Relaxed structures: YVAl6

The V and Y atoms of YVAl6 were arranged in different patterns on the sites that they share. All patterns used one cell of 16 atoms with 4 of these sites, and the atoms and the lattice relaxed.

YVAl6 (Fmm2), relaxed in PBEsol (Quantum ESPRESSO):
{"group": "Fmm2", "cell": {"a": 5.638, "b": 5.639, "c": 16.805}, "sites": [["Al", "4a", 0, 0, 0.3787], ["Al", "4a", 0, 0, 0.6268], ["Al", "8b", 0.25, 0.25, 0.0088], ["Al", "8b", 0.25, 0.25, 0.2406], ["V", "4a", 0, 0, 0.1163], ["Y", "4a", 0, 0, 0.8795]]}
